Orthorhombic BaAg2MoS4 from first principles

This crystal was built from BaAg2VS4 (I222) by replacing V by Mo.

r2SCAN: meta-GGA DFT (our DFT code), gave the structure
HSE06: hybrid DFT (our DFT code), relaxed for itself
PBEsol: plane-wave DFT (our DFT code), relaxed for itself

Computing times, on virtual CPUs of a shared AMD EPYC server
Method | k-points | One run
r2SCAN (our DFT code) | 8×8×8 | 2.2 min on 4 CPUs
PBEsol (our DFT code) | 8×8×8 | 4.1 min on 1 CPU
r2SCAN (our DFT code, second run) | 8×8×8 | 1.9 min on 2 CPUs
HSE06 (our DFT code) | 7×7×7 | 1.9 min on 16 CPUs
PBEsol+DMFT (w2dynamics) | 6×6×6 | not given
One run is the wall time to compute the 8-atom cell from scratch, at fixed geometry with those k-points, plus any analysis of its bands, orbitals and charges, which differs between methods. DMFT's k-points and times are for primitive cells, which can have fewer atoms, and one run covers its bands and all the iterations of its loop.

The formation energy's elemental references include the S8 molecule. The density of states is a broadened average over interpolated bands, and can be 20% or more from the value at the Fermi level itself. Bulk BaAg2MoS4 was computed with parallel spins. At its relaxed geometry under PBEsol, the lower of two antiparallel starts ends about 35 meV per magnetic atom lower, so the moment, gap and stability given are not the ground state's. That test may not hold for r2SCAN, which finds much larger moments.

The crystal is orthorhombic (I222). Its primitive cell in extended XYZ format, in Å:
8
Lattice="-3.3363 3.5976 4.0706 3.3363 -3.5976 4.0706 3.3363 3.5976 -4.0706" pbc="T T T"
S 1.292 2.234 -1.332
S 2.044 1.364 2.739
S 1.293 4.961 1.332
S 2.044 -1.364 5.402
Mo 0 3.598 0
Ag 0 0 2.582
Ag 0 0 5.56
Ba 3.336 0 0

Property | r2SCAN | HSE06 | PBEsol
Band gap (eV) | 0.47 | 1.18 | 0.00
Formation energy (eV/atom) | −0.892 | −0.828 | −0.685
Spin moment per atom (μB) | 0.25 | 0.25 | 0.23
Volume per atom (Å³) | 24.43 | 24.75 | 22.99
Density of states at E_F (states/eV per atom) | n/a | n/a | 0.27

In r2SCAN the valence edge is mainly S p and Mo d; the conduction edge is mainly Mo d. Local-orbital BLYP in the program SIESTA disagrees on the volume per atom, giving 27.27 Å³. BEEF-vdW in the program VASP disagrees on the density of states at E_F, giving 0.06 states/eV per atom. Dynamical mean-field theory (PBEsol+DMFT in w2dynamics; U = 3.2 eV and J = 0.53 eV on Mo d; a static U of 3 eV on S p) describes the paramagnet at 600 K. Such results depend on U and J, and a gap is typically 0.6 eV off. The paramagnet is an insulator, whose states are 56% Mo d just below the gap and 65% just above. It has a gap of about 0.4 eV and unscreened d moments of up to 1.6 μB.

At 0 K, r2SCAN finds no imaginary vibration at the zone centre, though PBEsol finds it unstable in this magnetic order.